Relaxed structures: Ru3NiAl4

The amount of Co in Ru3NiAl4 was varied, by putting it in place of one Ni atom in cells of 48 and 32 atoms. In each cell the atoms and the lattice relaxed.

Ru3NiAl4 (Pmmm), relaxed in r2SCAN:
{"group": "Pmmm", "cell": {"a": 3.009, "b": 4.139, "c": 8.298}, "sites": [["Al", "1f", 0.5, 0.5, 0], ["Al", "1h", 0.5, 0.5, 0.5], ["Al", "2s", 0.5, 0, 0.25], ["Ni", "1a", 0, 0, 0], ["Ru", "1c", 0, 0, 0.5], ["Ru", "2r", 0, 0.5, 0.2396]]}

Ru3NiAl4 (Pmmm), relaxed in PBEsol:
{"group": "Pmmm", "cell": {"a": 3.0, "b": 4.136, "c": 8.285}, "sites": [["Al", "1f", 0.5, 0.5, 0], ["Al", "1h", 0.5, 0.5, 0.5], ["Al", "2s", 0.5, 0, 0.2495], ["Ni", "1a", 0, 0, 0], ["Ru", "1c", 0, 0, 0.5], ["Ru", "2r", 0, 0.5, 0.2404]]}

Ru3NiAl4 (Pmmm), relaxed in r2SCAN+rVV10:
{"group": "Pmmm", "cell": {"a": 3.002, "b": 4.131, "c": 8.281}, "sites": [["Al", "1f", 0.5, 0.5, 0], ["Al", "1h", 0.5, 0.5, 0.5], ["Al", "2s", 0.5, 0, 0.2498], ["Ni", "1a", 0, 0, 0], ["Ru", "1c", 0, 0, 0.5], ["Ru", "2r", 0, 0.5, 0.2397]]}

Ru3NiAl4 (Pmmm), relaxed in HSE06:
{"group": "Pmmm", "cell": {"a": 3.012, "b": 4.112, "c": 8.278}, "sites": [["Al", "1f", 0.5, 0.5, 0], ["Al", "1h", 0.5, 0.5, 0.5], ["Al", "2s", 0.5, 0, 0.2529], ["Ni", "1a", 0, 0, 0], ["Ru", "1c", 0, 0, 0.5], ["Ru", "2r", 0, 0.5, 0.2379]]}

Co substituting for Ni in Ru3NiAl4 (Pmmm), 16.7% Co, relaxed in r2SCAN:
{"group": "Cmmm", "cell": {"a": 8.286, "b": 16.596, "c": 9.009}, "sites": [["Al", "4f", 0.25, 0.25, 0.5], ["Al", "4h", 0.2491, 0.5, 0.5], ["Al", "4j", 0, 0.1248, 0.5], ["Al", "4j", 0, 0.3747, 0.5], ["Al", "8m", 0.25, 0.25, 0.1668], ["Al", "8n", 0, 0.1238, 0.1645], ["Al", "8n", 0, 0.3747, 0.167], ["Al", "8o", 0.2476, 0, 0.1643], ["Co", "2a", 0, 0, 0], ["Ni", "2b", 0, 0.5, 0], ["Ni", "4k", 0, 0, 0.3325], ["Ni", "4l", 0, 0.5, 0.3319], ["Ru", "4i", 0, 0.2495, 0], ["Ru", "8n", 0, 0.2494, 0.3331], ["Ru", "8p", 0.2481, 0.3792, 0], ["Ru", "16r", 0.2498, 0.3802, 0.3333]]}

Co substituting for Ni in Ru3NiAl4 (Pmmm), 16.7% Co, relaxed in PBEsol:
{"group": "Cmmm", "cell": {"a": 8.279, "b": 16.564, "c": 8.984}, "sites": [["Al", "4f", 0.25, 0.25, 0.5], ["Al", "4h", 0.2493, 0.5, 0.5], ["Al", "4j", 0, 0.1244, 0.5], ["Al", "4j", 0, 0.375, 0.5], ["Al", "8m", 0.25, 0.25, 0.167], ["Al", "8n", 0, 0.1235, 0.1648], ["Al", "8n", 0, 0.3751, 0.1671], ["Al", "8o", 0.2474, 0, 0.1646], ["Co", "2a", 0, 0, 0], ["Ni", "2b", 0, 0.5, 0], ["Ni", "4k", 0, 0, 0.3327], ["Ni", "4l", 0, 0.5, 0.332], ["Ru", "4i", 0, 0.2496, 0], ["Ru", "8n", 0, 0.2494, 0.3331], ["Ru", "8p", 0.2484, 0.3788, 0], ["Ru", "16r", 0.2498, 0.3798, 0.3333]]}

Co substituting for Ni in Ru3NiAl4 (Pmmm), 16.7% Co, relaxed in HSE06:
{"group": "Cmmm", "cell": {"a": 8.242, "b": 16.561, "c": 9.003}, "sites": [["Al", "4f", 0.25, 0.25, 0.5], ["Al", "4h", 0.2487, 0.5, 0.5], ["Al", "4j", 0, 0.1262, 0.5], ["Al", "4j", 0, 0.3733, 0.5], ["Al", "8m", 0.25, 0.25, 0.1667], ["Al", "8n", 0, 0.125, 0.164], ["Al", "8n", 0, 0.3732, 0.167], ["Al", "8o", 0.2473, 0, 0.1637], ["Co", "2a", 0, 0, 0], ["Ni", "2b", 0, 0.5, 0], ["Ni", "4k", 0, 0, 0.332], ["Ni", "4l", 0, 0.5, 0.3316], ["Ru", "4i", 0, 0.2493, 0], ["Ru", "8n", 0, 0.2494, 0.3332], ["Ru", "8p", 0.2478, 0.3799, 0], ["Ru", "16r", 0.2498, 0.3809, 0.3332]]}

Co substituting for Ni in Ru3NiAl4 (Pmmm), 25% Co, relaxed in r2SCAN:
{"group": "Fmmm", "cell": {"a": 8.288, "b": 11.998, "c": 16.605}, "sites": [["Al", "16k", 0.25, 0.1252, 0.25], ["Al", "16m", 0, 0.1237, 0.1239], ["Al", "16m", 0, 0.1253, 0.3748], ["Al", "16o", 0.247, 0.1234, 0], ["Co", "4a", 0, 0, 0], ["Ni", "4b", 0, 0, 0.5], ["Ni", "8h", 0, 0.2499, 0.5], ["Ru", "8c", 0, 0.25, 0.25], ["Ru", "8i", 0, 0, 0.2496], ["Ru", "16j", 0.25, 0.25, 0.1198], ["Ru", "16n", 0.2484, 0, 0.3792]]}

Co substituting for Ni in Ru3NiAl4 (Pmmm), 25% Co, relaxed in PBEsol:
{"group": "Fmmm", "cell": {"a": 8.282, "b": 11.965, "c": 16.572}, "sites": [["Al", "16k", 0.25, 0.1253, 0.25], ["Al", "16m", 0, 0.1239, 0.1236], ["Al", "16m", 0, 0.1253, 0.3753], ["Al", "16o", 0.2472, 0.1237, 0], ["Co", "4a", 0, 0, 0], ["Ni", "4b", 0, 0, 0.5], ["Ni", "8h", 0, 0.2499, 0.5], ["Ru", "8c", 0, 0.25, 0.25], ["Ru", "8i", 0, 0, 0.2498], ["Ru", "16j", 0.25, 0.25, 0.1203], ["Ru", "16n", 0.2487, 0, 0.3788]]}

Co substituting for Ni in Ru3NiAl4 (Pmmm), 25% Co, relaxed in r2SCAN+rVV10:
{"group": "Fmmm", "cell": {"a": 8.274, "b": 11.965, "c": 16.572}, "sites": [["Al", "16k", 0.25, 0.1253, 0.25], ["Al", "16m", 0, 0.1238, 0.1238], ["Al", "16m", 0, 0.1253, 0.375], ["Al", "16o", 0.2471, 0.1235, 0], ["Co", "4a", 0, 0, 0], ["Ni", "4b", 0, 0, 0.5], ["Ni", "8h", 0, 0.2499, 0.5], ["Ru", "8c", 0, 0.25, 0.25], ["Ru", "8i", 0, 0, 0.2496], ["Ru", "16j", 0.25, 0.25, 0.1199], ["Ru", "16n", 0.2484, 0, 0.3791]]}

Co substituting for Ni in Ru3NiAl4 (Pmmm), 25% Co, relaxed in HSE06:
{"group": "Fmmm", "cell": {"a": 8.247, "b": 11.992, "c": 16.563}, "sites": [["Al", "16k", 0.25, 0.1253, 0.25], ["Al", "16m", 0, 0.1233, 0.1251], ["Al", "16m", 0, 0.1253, 0.3734], ["Al", "16o", 0.2466, 0.1229, 0], ["Co", "4a", 0, 0, 0], ["Ni", "4b", 0, 0, 0.5], ["Ni", "8h", 0, 0.2495, 0], ["Ru", "8c", 0, 0.25, 0.25], ["Ru", "8i", 0, 0, 0.2494], ["Ru", "16j", 0.25, 0.25, 0.1189], ["Ru", "16n", 0.2479, 0, 0.3799]]}
